Relaxed structures: Na2LaBiSe4

In Na2LaBiSe4, every Bi atom was replaced by Y, In or Sb. Each began in the structure of Na2LaBiSe4, and the atoms and the lattice relaxed within its symmetry.

Na2LaBiSe4 (P2/m), relaxed in PBEsol (VASP):
{"group": "P2/m", "cell": {"a": 7.342, "b": 4.254, "c": 7.352, "beta": 109.56}, "sites": [["Bi", "1g", 0.5, 0, 0.5], ["La", "1e", 0.5, 0.5, 0], ["Na", "1a", 0, 0, 0], ["Na", "1f", 0, 0.5, 0.5], ["Se", "2m", 0.2603, 0, 0.7494], ["Se", "2n", 0.2599, 0.5, 0.2575]]}

Na2LaBiSe4 (P2/m), relaxed in r2SCAN-L (VASP):
{"group": "P2/m", "cell": {"a": 7.38, "b": 4.274, "c": 7.399, "beta": 109.53}, "sites": [["Bi", "1g", 0.5, 0, 0.5], ["La", "1e", 0.5, 0.5, 0], ["Na", "1a", 0, 0, 0], ["Na", "1f", 0, 0.5, 0.5], ["Se", "2m", 0.2576, 0, 0.7487], ["Se", "2n", 0.2575, 0.5, 0.2565]]}

Na2LaYSe4 (P2/m), relaxed in r2SCAN-L (VASP):
{"group": "P2/m", "cell": {"a": 7.305, "b": 4.224, "c": 7.336, "beta": 109.39}, "sites": [["La", "1e", 0.5, 0.5, 0], ["Na", "1a", 0, 0, 0], ["Na", "1f", 0, 0.5, 0.5], ["Se", "2m", 0.2604, 0, 0.7424], ["Se", "2n", 0.2656, 0.5, 0.2657], ["Y", "1g", 0.5, 0, 0.5]]}

Na2LaInSe4 (P2/m), relaxed in r2SCAN (VASP):
{"group": "P2/m", "cell": {"a": 7.21, "b": 4.179, "c": 7.407, "beta": 109.22}, "sites": [["In", "1g", 0.5, 0, 0.5], ["La", "1f", 0, 0.5, 0.5], ["Na", "1a", 0, 0, 0], ["Na", "1e", 0.5, 0.5, 0], ["Se", "2m", 0.2593, 0, 0.7409], ["Se", "2n", 0.2781, 0.5, 0.2727]]}

Na2LaInSe4 (P2/m), relaxed in r2SCAN-L (VASP):
{"group": "P2/m", "cell": {"a": 7.19, "b": 4.176, "c": 7.393, "beta": 109.14}, "sites": [["In", "1g", 0.5, 0, 0.5], ["La", "1f", 0, 0.5, 0.5], ["Na", "1a", 0, 0, 0], ["Na", "1e", 0.5, 0.5, 0], ["Se", "2m", 0.2585, 0, 0.7424], ["Se", "2n", 0.2772, 0.5, 0.2711]]}

Na2LaInSe4 (P2/m), relaxed in HSE06 (VASP):
{"group": "P2/m", "cell": {"a": 7.195, "b": 4.172, "c": 7.452, "beta": 109.11}, "sites": [["In", "1g", 0.5, 0, 0.5], ["La", "1f", 0, 0.5, 0.5], ["Na", "1a", 0, 0, 0], ["Na", "1e", 0.5, 0.5, 0], ["Se", "2m", 0.2592, 0, 0.7382], ["Se", "2n", 0.2796, 0.5, 0.2758]]}

Na2LaSbSe4 (P2/m), relaxed in r2SCAN (VASP):
{"group": "P2/m", "cell": {"a": 7.353, "b": 4.249, "c": 7.367, "beta": 109.5}, "sites": [["La", "1e", 0.5, 0.5, 0], ["Na", "1a", 0, 0, 0], ["Na", "1f", 0, 0.5, 0.5], ["Sb", "1g", 0.5, 0, 0.5], ["Se", "2m", 0.2609, 0, 0.7434], ["Se", "2n", 0.2641, 0.5, 0.2638]]}

Na2LaSbSe4 (P2/m), relaxed in r2SCAN-L (VASP):
{"group": "P2/m", "cell": {"a": 7.335, "b": 4.235, "c": 7.353, "beta": 109.4}, "sites": [["La", "1e", 0.5, 0.5, 0], ["Na", "1a", 0, 0, 0], ["Na", "1f", 0, 0.5, 0.5], ["Sb", "1g", 0.5, 0, 0.5], ["Se", "2m", 0.2594, 0, 0.7439], ["Se", "2n", 0.2623, 0.5, 0.2628]]}

Na2LaSbSe4 (P2/m), relaxed in HSE06 (VASP):
{"group": "P2/m", "cell": {"a": 7.359, "b": 4.236, "c": 7.388, "beta": 109.39}, "sites": [["La", "1f", 0, 0.5, 0.5], ["Na", "1a", 0, 0, 0], ["Na", "1e", 0.5, 0.5, 0], ["Sb", "1g", 0.5, 0, 0.5], ["Se", "2m", 0.2569, 0, 0.7359], ["Se", "2n", 0.266, 0.5, 0.2681]]}

Na2LaInSe4 (P2/m), held on the lattice of Na2LaBiSe4, relaxed in PBEsol (VASP):
{"group": "P2/m", "cell": {"a": 7.343, "b": 4.254, "c": 7.352, "beta": 109.56}, "sites": [["In", "1g", 0.5, 0, 0.5], ["La", "1e", 0.5, 0.5, 0], ["Na", "1a", 0, 0, 0], ["Na", "1f", 0, 0.5, 0.5], ["Se", "2m", 0.265, 0, 0.7444], ["Se", "2n", 0.277, 0.5, 0.28]]}

Na2LaInSe4 (P2/m), held on the lattice of Na2LaBiSe4, relaxed in r2SCAN (VASP):
{"group": "P2/m", "cell": {"a": 7.393, "b": 4.288, "c": 7.407, "beta": 109.58}, "sites": [["In", "1g", 0.5, 0, 0.5], ["La", "1e", 0.5, 0.5, 0], ["Na", "1a", 0, 0, 0], ["Na", "1f", 0, 0.5, 0.5], ["Se", "2m", 0.2648, 0, 0.7423], ["Se", "2n", 0.2757, 0.5, 0.279]]}

Na2LaInSe4 (P2/m), held on the lattice of Na2LaBiSe4, relaxed in r2SCAN-L (VASP):
{"group": "P2/m", "cell": {"a": 7.38, "b": 4.274, "c": 7.399, "beta": 109.54}, "sites": [["In", "1g", 0.5, 0, 0.5], ["La", "1e", 0.5, 0.5, 0], ["Na", "1a", 0, 0, 0], ["Na", "1f", 0, 0.5, 0.5], ["Se", "2m", 0.2628, 0, 0.7435], ["Se", "2n", 0.2745, 0.5, 0.2783]]}

Na2LaInSe4 (P2/m), held on the lattice of Na2LaBiSe4, relaxed in HSE06 (VASP):
{"group": "P2/m", "cell": {"a": 7.403, "b": 4.278, "c": 7.429, "beta": 109.49}, "sites": [["In", "1g", 0.5, 0, 0.5], ["La", "1f", 0, 0.5, 0.5], ["Na", "1a", 0, 0, 0], ["Na", "1e", 0.5, 0.5, 0], ["Se", "2m", 0.2573, 0, 0.7326], ["Se", "2n", 0.2807, 0.5, 0.2792]]}
